Relaxed structures: La2Zr3Zn2

Films of La2Zr3Zn2 with (11-20) faces were cut to different thicknesses. Each has the bulk's composition, and bare surfaces. Indices refer to the conventional cell of the ordered crystal (R3m). The in-plane lattice was held at the bulk's, and all atoms relaxed.

La2Zr3Zn2 (R3m), relaxed in PBEsol:
{"group": "R3m", "cell": {"a": 5.081, "c": 22.2}, "sites": [["La", "3a", 0, 0, 0.4368], ["La", "3a", 0, 0, 0.9998], ["Zn", "3a", 0, 0, 0.2983], ["Zn", "3a", 0, 0, 0.7174], ["Zr", "3a", 0, 0, 0.1786], ["Zr", "3a", 0, 0, 0.5827], ["Zr", "3a", 0, 0, 0.8529]]}

The (11-20) surface of La2Zr3Zn2 (R3m), 5.1 Å film, relaxed in r2SCAN:
14
Lattice="8.1235 0.0229 0 -3.2856 8.289 0 0 0 15.5405" pbc="T T F"
La -1.433 4.06 6.084
La -0.52 7.927 6.246
Zr 2.056 5.503 6.54
Zr 3.18 2.821 6.604
Zn 4.595 6.91 6.73
Zr 5.838 0.682 7.032
Zn 0.556 1.734 7.023
Zr 4.195 4.826 8.508
Zn -1.086 5.878 8.517
Zn 6.238 2.765 8.81
Zr 1.538 6.965 8.936
Zr 3.699 1.358 9.001
La 1.122 3.783 9.294
La -3.076 8.204 9.456

The (11-20) surface of La2Zr3Zn2 (R3m), 5.1 Å film, relaxed in PBEsol:
14
Lattice="7.9603 0.0001 0 -3.2425 8.1803 0 0 0 15.5405" pbc="T T F"
La -1.44 4.017 6.138
La -0.525 7.808 6.238
Zr 3.123 2.815 6.587
Zr 1.959 5.447 6.593
Zn 4.514 6.746 6.712
Zr 5.726 0.621 6.989
Zn 0.547 1.721 7.03
Zn -1.074 5.811 8.511
Zr 4.105 4.711 8.552
Zn 6.135 2.656 8.828
Zr 3.581 1.357 8.947
Zr 1.502 6.906 8.953
La 1.096 3.718 9.303
La -3.061 8.107 9.403

The (11-20) surface of La2Zr3Zn2 (R3m), 7.6 Å film, relaxed in r2SCAN:
21
Lattice="8.1235 0.0229 0 -3.2856 8.289 0 0 0 18.0811" pbc="T T F"
La -0.424 7.714 6.172
Zn 0.699 1.916 6.427
La -1.649 4.216 6.42
Zr 2.267 5.354 6.53
Zn 4.645 6.771 6.73
Zr 3.461 2.797 6.784
Zr 5.925 0.735 7.091
La 0.223 0.333 9.041
Zr 3.527 1.044 9.041
Zn 5.747 2.777 9.041
La 0.892 3.611 9.041
Zr 4.009 5.007 9.041
Zn -1.309 6.162 9.041
Zr 1.525 6.821 9.041
Zr 5.925 0.735 10.99
Zr 3.461 2.797 11.297
Zn 4.645 6.771 11.351
Zr 2.267 5.354 11.551
Zn 0.699 1.916 11.654
La -1.649 4.216 11.661
La -0.424 7.714 11.909

The (11-20) surface of La2Zr3Zn2 (R3m), 7.6 Å film, relaxed in PBEsol:
21
Lattice="7.9603 0.0001 0 -3.2425 8.1803 0 0 0 18.0811" pbc="T T F"
La -0.42 7.599 6.191
Zn 0.687 1.849 6.42
La -1.568 4.178 6.48
Zr 2.15 5.292 6.587
Zn 4.551 6.669 6.735
Zr 3.402 2.752 6.826
Zr 5.821 0.71 7.138
La 0.189 0.35 9.041
Zr 3.398 0.994 9.041
Zn 5.6 2.732 9.041
La 0.846 3.506 9.041
Zr 3.908 4.944 9.041
Zn -1.316 6.092 9.041
Zr 1.462 6.719 9.041
Zr 5.821 0.71 10.943
Zr 3.402 2.752 11.255
Zn 4.551 6.669 11.346
Zr 2.15 5.292 11.494
La -1.568 4.178 11.601
Zn 0.687 1.849 11.661
La -0.42 7.599 11.89

The (11-20) surface of La2Zr3Zn2 (R3m), 10.2 Å film, relaxed in r2SCAN:
28
Lattice="8.1235 0.0229 0 -3.2856 8.289 0 0 0 20.6216" pbc="T T F"
La -0.197 7.619 5.93
La 6.376 4.197 6.393
Zr 2.551 5.574 6.581
Zn 0.773 1.375 6.686
Zr 3.515 2.803 6.759
Zn 4.946 7.005 6.876
Zr 5.914 0.602 6.976
Zn -1.22 6.43 8.623
La 0.892 3.67 8.808
Zr 3.416 1.003 8.877
Zn 5.661 2.593 8.985
Zr 4.065 5.005 9.125
Zr 1.578 6.9 9.166
La 0.044 0.376 9.487
La -1.599 4.52 11.134
Zr 5.708 0.86 11.496
Zr 3.221 2.755 11.455
Zn 4.018 6.737 11.637
Zr 1.773 5.148 11.745
La -0.751 7.814 11.814
Zn 0.422 2.285 11.998
Zr 4.272 4.746 13.646
Zn 6.589 2.861 13.745
Zn -0.87 5.52 13.935
Zr 1.872 6.947 13.862
Zr 4.193 1.43 14.04
La 8.018 0.053 14.228
La 1.446 3.474 14.692

The (11-20) surface of La2Zr3Zn2 (R3m), 10.2 Å film, relaxed in PBEsol:
28
Lattice="7.9603 0.0001 0 -3.2425 8.1803 0 0 0 20.6216" pbc="T T F"
La -0.206 7.525 5.964
La 6.312 4.098 6.451
Zn 0.77 1.378 6.711
Zr 2.422 5.505 6.679
Zr 3.442 2.746 6.834
Zn 4.831 6.883 6.898
Zr 5.8 0.588 7.022
Zn -1.203 6.329 8.632
Zr 3.275 0.962 8.893
La 0.84 3.594 8.876
Zn 5.528 2.518 9.023
Zr 3.991 4.925 9.119
Zr 1.553 6.829 9.204
La 0.034 0.38 9.494
La -1.587 4.47 11.127
Zr 3.174 2.739 11.418
Zr 5.613 0.835 11.502
Zn 3.907 6.609 11.599
Zr 1.654 5.052 11.728
La -0.781 7.684 11.745
Zn 0.419 2.239 11.99
Zr 4.178 4.678 13.6
Zn 6.452 2.793 13.724
Zr 1.821 6.836 13.787
Zr 4.044 1.415 13.942
Zn -0.851 5.468 13.911
La 7.934 0.008 14.17
La 1.415 3.435 14.658

The (11-20) surface of La2Zr3Zn2 (R3m), 12.7 Å film, relaxed in r2SCAN:
35
Lattice="8.1235 0.0229 0 -3.2856 8.289 0 0 0 23.1621" pbc="T T F"
La 6.338 4.136 6.33
La -0.436 7.774 6.279
Zn 0.576 1.744 6.514
Zr 2.374 5.448 6.498
Zr 3.407 2.84 6.625
Zn 4.719 6.811 6.701
Zr 5.882 0.661 6.789
Zn -1.242 5.988 8.802
La 1.04 3.658 8.935
Zr 3.78 1.377 9.009
Zn 6.169 2.66 9.018
Zr 1.658 6.962 8.957
Zr 4.083 4.846 9.05
La 0.103 0.148 9.167
Zr 5.788 0.759 11.581
Zn 0.466 1.998 11.581
Zr 3.292 2.847 11.581
La -1.615 4.285 11.581
Zr 2.115 5.553 11.581
Zn 4.545 6.681 11.581
La -0.593 7.709 11.581
La 0.103 0.148 13.995
Zn 6.169 2.66 14.144
Zr 4.083 4.846 14.112
Zr 3.78 1.377 14.153
La 1.04 3.658 14.228
Zr 1.658 6.962 14.206
Zn -1.242 5.988 14.361
Zr 5.882 0.661 16.373
Zr 3.407 2.84 16.537
Zn 4.719 6.811 16.461
Zn 0.576 1.744 16.648
Zr 2.374 5.448 16.664
La 6.338 4.136 16.832
La -0.436 7.774 16.883

The (11-20) surface of La2Zr3Zn2 (R3m), 12.7 Å film, relaxed in PBEsol:
35
Lattice="7.9603 0.0001 0 -3.2425 8.1803 0 0 0 23.1621" pbc="T T F"
La -0.426 7.651 6.269
La 6.301 4.053 6.383
Zn 0.614 1.736 6.53
Zr 2.199 5.39 6.609
Zr 3.375 2.768 6.738
Zn 4.602 6.644 6.735
Zr 5.767 0.638 6.88
Zn -1.198 5.934 8.807
La 0.994 3.58 8.982
Zr 1.614 6.872 9.044
Zr 3.64 1.291 9.067
Zn 5.979 2.618 9.051
Zr 3.992 4.789 9.076
La 0.112 0.171 9.152
Zr 5.681 0.769 11.581
Zn 0.463 1.959 11.581
Zr 3.258 2.801 11.581
La -1.604 4.268 11.581
Zr 2.018 5.417 11.581
Zn 4.377 6.63 11.581
La -0.633 7.58 11.581
La 0.112 0.171 14.01
Zr 3.64 1.291 14.095
Zn 5.979 2.618 14.111
Zr 3.992 4.789 14.086
Zr 1.614 6.872 14.118
La 0.994 3.58 14.181
Zn -1.198 5.934 14.356
Zr 5.767 0.638 16.282
Zr 3.375 2.768 16.424
Zn 4.602 6.644 16.427
Zn 0.614 1.736 16.632
Zr 2.199 5.39 16.553
La 6.301 4.053 16.779
La -0.426 7.651 16.893
